Zr2TiSiO8 (Cmmm)

The starting structure is that of TiO2 (P4_2/mnm), with 1/2 of the Ti replaced by Zr and 1/4 of the Ti replaced by Si in one ordered arrangement.

Our DFT code relaxed the cell in PBE, with our DFT code's soft PAW datasets, plane waves to 420 eV, Gaussian smearing of 0.02 eV. That geometry also served for the hybrid HSE06 (VASP). A copy was also relaxed with the machine-learned potential MACE-MPA-0 and r2SCAN (our DFT code).

Computing times, on virtual CPUs of a shared Intel Xeon (Granite Rapids) server
Method | k-points | One run
PBE (our DFT code) | 6×6×5 | 50 s on 1 CPU
r2SCAN (our DFT code) | 6×6×5 | 45 s on 1 CPU
HSE06 (VASP) | 3×3×3 | not given
MACE-MPA-0 | n/a | under 1 s on 1 CPU
One run is the wall time to compute the 12-atom cell from scratch, at fixed geometry with those k-points, plus any analysis of its bands, orbitals and charges, which differs between methods.

A machine-learned potential finds that this structure, once disturbed, distorts and gains at least 14 meV per atom.

The crystal is orthorhombic (Cmmm). Its primitive cell in extended XYZ format, in Å:
12
Lattice="3.2785 0 3.3246 3.2785 0 -3.3246 0 6.1417 0" pbc="T T T"
O 3.279 1.416 -1.198
O 5.105 0 0
O 1.452 0 0
O 3.279 1.416 1.198
O 3.279 4.726 -1.198
O 5.216 3.071 0
O 1.341 3.071 0
O 3.279 4.726 1.198
Si 3.279 0 0
Ti 3.279 3.071 0
Zr 0 1.501 0
Zr 0 4.64 0

Zr has 6 O at 2.06 to 2.13 Å; Ti has 6 O at 1.94 to 2.04 Å; Si has 6 O at 1.83 to 1.85 Å.

At 0 K, PBE finds it unstable, with imaginary vibration at the zone centre (down to 173i cm⁻¹).

Property | PBE | HSE06 | MACE-MPA-0 | r2SCAN
Band gap (eV) | 1.63 | 3.25 | n/a | 2.06
Formation energy (eV/atom) | −2.975 | n/a | −3.123 | −3.263
Volume per atom (Å³) | 11.16 | n/a | 11.24 | 10.92
Bulk modulus (GPa) | 216 | n/a | 208 | 240
Harmonic-mean hole mass (m_e) | 1.98 | n/a | n/a | 1.98
Shear modulus (GPa) | 109 | n/a | 98 | 120

In PBE the gap is direct; the valence edge is mainly O p; the conduction edge is mainly Ti d.